Relaxed structures: Mg5Au4Ge

Films of Mg5Au4Ge were cut with (110) or (101) faces. Each has the bulk's composition, and bare surfaces. Indices refer to the conventional cell of the ordered crystal (P4/mmm). The in-plane lattice was held at the bulk's, and all atoms relaxed.

Mg5Au4Ge (P4/mmm), relaxed in PBEsol:
{"group": "P4/mmm", "cell": {"a": 3.237, "c": 16.809}, "sites": [["Au", "2h", 0.5, 0.5, 0.0979], ["Au", "2h", 0.5, 0.5, 0.2943], ["Ge", "1d", 0.5, 0.5, 0.5], ["Mg", "1a", 0, 0, 0], ["Mg", "2g", 0, 0, 0.1965], ["Mg", "2g", 0, 0, 0.392]]}

The (110) surface of Mg5Au4Ge (P4/mmm), 9.2 Å film, relaxed in r2SCAN:
40
Lattice="16.9026 0 0 0 4.5896 0 0 0 19.8656" pbc="T T F"
Mg 0 2.295 6.355
Mg 3.296 2.295 6.447
Mg 13.606 2.295 6.447
Ge 8.451 0 6.49
Mg 6.719 2.295 6.524
Mg 10.184 2.295 6.524
Au 1.617 0 6.56
Au 15.285 0 6.56
Au 4.923 0 6.661
Au 11.98 0 6.661
Au 1.615 2.295 8.735
Au 15.287 2.295 8.735
Mg 0 0 8.813
Mg 3.248 0 8.829
Mg 6.63 0 8.797
Mg 10.273 0 8.797
Mg 13.655 0 8.829
Au 4.949 2.295 8.787
Au 11.954 2.295 8.787
Ge 8.451 2.295 8.918
Ge 8.451 0 10.947
Mg 3.248 2.295 11.036
Mg 13.655 2.295 11.036
Au 1.615 0 11.131
Au 4.949 0 11.079
Au 11.954 0 11.079
Au 15.287 0 11.131
Mg 0 2.295 11.053
Mg 6.63 2.295 11.069
Mg 10.273 2.295 11.069
Au 4.923 2.295 13.205
Au 11.98 2.295 13.205
Mg 6.719 0 13.342
Mg 10.184 0 13.342
Au 1.617 2.295 13.305
Au 15.285 2.295 13.305
Mg 3.296 0 13.419
Mg 13.606 0 13.419
Ge 8.451 2.295 13.375
Mg 0 0 13.511

The (110) surface of Mg5Au4Ge (P4/mmm), 9.2 Å film, relaxed in PBEsol:
40
Lattice="16.8089 0 0 0 4.5782 0 0 0 19.8656" pbc="T T F"
Mg 0 2.289 6.33
Mg 3.272 2.289 6.418
Mg 13.537 2.289 6.418
Ge 8.404 0 6.533
Mg 6.652 2.289 6.49
Mg 10.157 2.289 6.49
Au 1.608 0 6.592
Au 15.201 0 6.592
Au 4.894 0 6.669
Au 11.915 0 6.669
Au 1.605 2.289 8.703
Au 15.203 2.289 8.703
Mg 0 0 8.84
Mg 3.227 0 8.847
Mg 6.577 0 8.809
Mg 10.232 0 8.809
Mg 13.582 0 8.847
Au 4.912 2.289 8.763
Au 11.897 2.289 8.763
Ge 8.404 2.289 8.907
Ge 8.404 0 10.959
Mg 0 2.289 11.026
Mg 3.227 2.289 11.019
Mg 13.582 2.289 11.019
Au 4.912 0 11.102
Au 11.897 0 11.102
Mg 6.577 2.289 11.056
Mg 10.232 2.289 11.056
Au 1.605 0 11.163
Au 15.203 0 11.163
Au 4.894 2.289 13.196
Au 11.915 2.289 13.196
Au 1.608 2.289 13.274
Ge 8.404 2.289 13.333
Au 15.201 2.289 13.274
Mg 3.272 0 13.448
Mg 6.652 0 13.375
Mg 10.157 0 13.375
Mg 13.537 0 13.448
Mg 0 0 13.535

The (101) surface of Mg5Au4Ge (P4/mmm), 9.5 Å film, relaxed in r2SCAN:
30
Lattice="17.2113 0 0 0 3.2454 0 0 0 21.9127" pbc="T T F"
Mg 9.682 0 6.418
Au 1.73 1.623 6.922
Ge 7.528 1.623 7.124
Mg 13.264 0 7.275
Au 4.705 1.623 7.281
Mg 16.9 0 7.841
Au 11.191 1.623 8.101
Mg 2.917 0 8.742
Au 14.804 1.623 8.85
Mg 6.014 0 9.016
Mg 9.151 0 9.311
Au 0.83 1.623 9.992
Mg 12.535 0 10.12
Au 4.29 1.623 10.692
Mg 15.982 0 10.956
Ge 7.376 1.623 10.956
Au 10.463 1.623 11.221
Mg 2.218 0 11.793
Au 13.923 1.623 11.921
Mg 5.602 0 12.602
Mg 8.739 0 12.896
Au 17.16 1.623 13.063
Mg 11.836 0 13.171
Au 3.562 1.623 13.811
Mg 15.064 0 14.072
Mg 1.489 0 14.638
Au 10.048 1.623 14.632
Ge 7.225 1.623 14.789
Au 13.023 1.623 14.991
Mg 5.071 0 15.495

The (101) surface of Mg5Au4Ge (P4/mmm), 9.5 Å film, relaxed in PBEsol:
30
Lattice="17.1178 0 0 0 3.2373 0 0 0 21.9127" pbc="T T F"
Mg 9.63 0 6.415
Au 1.77 1.619 6.957
Ge 7.441 1.619 7.164
Mg 13.216 0 7.271
Au 4.681 1.619 7.298
Mg 16.821 0 7.825
Au 11.136 1.619 8.115
Mg 2.902 0 8.787
Au 14.742 1.619 8.875
Mg 5.938 0 9.068
Mg 9.096 0 9.289
Au 0.817 1.619 9.969
Mg 12.512 0 10.105
Au 4.245 1.619 10.746
Mg 15.895 0 10.956
Ge 7.336 1.619 10.956
Au 10.428 1.619 11.167
Mg 2.16 0 11.808
Au 13.856 1.619 11.944
Mg 5.577 0 12.624
Mg 8.734 0 12.845
Au 17.048 1.619 13.038
Mg 11.771 0 13.126
Au 3.537 1.619 13.797
Mg 14.97 0 14.088
Mg 1.457 0 14.642
Au 9.992 1.619 14.615
Ge 7.232 1.619 14.749
Au 12.903 1.619 14.956
Mg 5.043 0 15.498
